Relaxed structures: Ni2AgSn4

Films of Ni2AgSn4 were cut with (0001) or (10-11) faces. Each has the bulk's composition, and bare surfaces. Indices refer to the conventional cell of the ordered crystal (R-3m). The in-plane lattice was held at the bulk's, and all atoms relaxed.

Ni2AgSn4 (R-3m), relaxed in r2SCAN+rVV10:
{"group": "R-3m", "cell": {"a": 4.223, "c": 26.58}, "sites": [["Ag", "3a", 0, 0, 0], ["Ni", "6c", 0, 0, 0.1002], ["Sn", "6c", 0, 0, 0.2008], ["Sn", "6c", 0, 0, 0.3914]]}

The (0001) surface of Ni2AgSn4 (R-3m), 8.8 Å film, relaxed in r2SCAN:
7
Lattice="4.2445 0 0 -2.1222 3.6758 0 0 0 20.0304" pbc="T T F"
Sn 0 0 6.476
Ni 2.122 1.225 7.359
Sn 0 2.451 8.393
Ag 2.122 1.225 10.015
Sn 0 0 11.637
Ni 2.122 1.225 12.672
Sn 0 2.451 13.555

The (0001) surface of Ni2AgSn4 (R-3m), 8.8 Å film, relaxed in PBEsol:
7
Lattice="4.2188 0 0 -2.1094 3.6536 0 0 0 20.0304" pbc="T T F"
Sn 0 0 6.513
Ni 2.109 1.218 7.378
Sn 0 2.436 8.453
Ag 2.109 1.218 10.015
Sn 0 0 11.577
Ni 2.109 1.218 12.653
Sn 0 2.436 13.517

The (0001) surface of Ni2AgSn4 (R-3m), 8.8 Å film, relaxed in r2SCAN+rVV10:
7
Lattice="4.2226 0 0 -2.1113 3.6569 0 0 0 20.0304" pbc="T T F"
Sn 0 0 6.486
Ni 2.111 1.219 7.362
Sn 0 2.438 8.417
Ag 2.111 1.219 10.015
Sn 0 0 11.613
Ni 2.111 1.219 12.669
Sn 0 2.438 13.545

The (10-11) surface of Ni2AgSn4 (R-3m), 10.9 Å film, relaxed in r2SCAN:
21
Lattice="9.2331 -0.0003 0 -0.9755 4.1309 0 0 0 23.0602" pbc="T T F"
Sn 6.355 3.681 6.7
Sn 3.179 0.751 7.027
Ni 5.728 1.353 7.66
Ag 8.295 1.959 8
Ni 1.674 2.576 8.284
Sn 4.149 3.16 8.638
Sn 0.933 0.22 9.179
Sn 6.424 1.517 10.16
Sn 2.124 2.682 10.8
Ni 4.695 3.289 11.241
Ag 7.282 3.9 11.53
Ni 1.612 0.381 11.819
Sn 4.183 0.988 12.261
Sn -0.118 2.153 12.9
Sn 5.374 3.45 13.881
Sn 2.158 0.51 14.422
Ni 4.633 1.094 14.776
Ag 7.245 1.711 15.061
Ni 0.579 2.317 15.4
Sn 3.128 2.919 16.033
Sn 8.209 4.119 16.361

The (10-11) surface of Ni2AgSn4 (R-3m), 10.9 Å film, relaxed in PBEsol:
21
Lattice="9.167 -0.0027 0 -0.9696 4.1059 0 0 0 23.0602" pbc="T T F"
Sn 6.3 3.655 6.721
Sn 3.119 0.737 7.065
Ni 5.661 1.337 7.663
Ag 8.227 1.943 7.967
Ni 1.624 2.551 8.302
Sn 4.1 3.136 8.664
Sn 0.854 0.202 9.216
Sn 6.414 1.515 10.145
Sn 2.098 2.663 10.808
Ni 4.674 3.271 11.236
Ag 7.229 3.875 11.53
Ni 1.587 0.375 11.824
Sn 4.163 0.983 12.252
Sn -0.153 2.131 12.915
Sn 5.407 3.444 13.844
Sn 2.161 0.51 14.396
Ni 4.637 1.095 14.758
Ag 7.201 1.701 15.093
Ni 0.6 2.309 15.397
Sn 3.142 2.909 15.995
Sn 8.158 4.094 16.34

The (10-11) surface of Ni2AgSn4 (R-3m), 10.9 Å film, relaxed in r2SCAN+rVV10:
21
Lattice="9.1891 0.0005 0 -0.9704 4.1096 0 0 0 23.0602" pbc="T T F"
Sn 6.317 3.661 6.704
Sn 3.147 0.743 7.041
Ni 5.689 1.343 7.663
Ag 8.25 1.948 7.999
Ni 1.651 2.559 8.297
Sn 4.122 3.143 8.65
Sn 0.902 0.213 9.206
Sn 6.4 1.511 10.155
Sn 2.111 2.668 10.802
Ni 4.676 3.274 11.235
Ag 7.248 3.881 11.53
Ni 1.601 0.378 11.825
Sn 4.166 0.984 12.258
Sn -0.123 2.14 12.905
Sn 5.375 3.439 13.854
Sn 2.156 0.509 14.41
Ni 4.626 1.093 14.764
Ag 7.216 1.704 15.061
Ni 0.588 2.308 15.398
Sn 3.131 2.909 16.02
Sn 8.179 4.101 16.356
